Computed properties of InGa5Al4Sb10 (Pm)

InGa5Al4Sb10 was built from Ga3Al2Sb5 (R3m; itself made from GaSb by substitution) by replacing 16.7% of the Ga by In in an ordered pattern.

How was it computed?
VASP relaxed the cell in PBEsol, with PBE PAW potentials (Al, Ga_d, In_d, Sb), a 450 eV cutoff, Gaussian smearing of 0.02 eV. That geometry also served for the hybrid HSE06 (VASP).

Computing times, on virtual CPUs of a shared server
Method | k-points | One run
PBEsol (VASP) | 5×3×1 | 4.6 min on 4 CPUs
r2SCAN+D3(BJ) (VASP) | 5×3×1 | 13 min on 8 CPUs
HSE06 (VASP) | 3×2×1 | 10 min on 8 CPUs
One run is the wall time to compute the 20-atom cell from scratch, at fixed geometry with those k-points, plus any analysis of its bands, orbitals and charges, which differs between methods.

Where are the atoms?
The crystal is monoclinic (Pm). Its primitive cell in fractional coordinates:
a, b, c = 4.384, 7.55, 17.956 Å; α, β, γ = 97.93°, 90°, 90°
Al 0.5 0.2991 0.4022
Al 0 0.7998 0.3984
Al 0 0.1996 0.6016
Al 0.5 0.7002 0.5982
In 0.5 0.5003 0.9996
Ga 0 0.9999 0.0001
Ga 0.5 0.9025 0.2005
Ga 0 0.3978 0.2035
Ga 0 0.6025 0.797
Ga 0.5 0.0975 0.7996
Sb 0.5 0.8634 0.0519
Sb 0 0.3393 0.0555
Sb 0.5 0.2497 0.2527
Sb 0 0.7498 0.2481
Sb 0 0.1487 0.4513
Sb 0.5 0.6505 0.4482
Sb 0 0.5517 0.6479
Sb 0.5 0.0484 0.6505
Sb 0.5 0.4485 0.8426
Sb 0 0.9508 0.8505

What is known of its stability?
At 0 K, the machine-learned potential PET-OMAD-S finds no imaginary vibration in a supercell of 40 atoms. Its PBEsol energy of mixing from Ga3Al2Sb5 and In3Al2Sb5 in the Cm structure is +4 meV/atom.

What does the calculation predict?
Band gap (eV): PBEsol gives 0.12, HSE06 gives 0.93
Formation energy (eV/atom): PBEsol gives −0.098
Volume per atom (Å³): PBEsol gives 29.43

The PBEsol gap is so narrow that the bands may be crossed or inverted.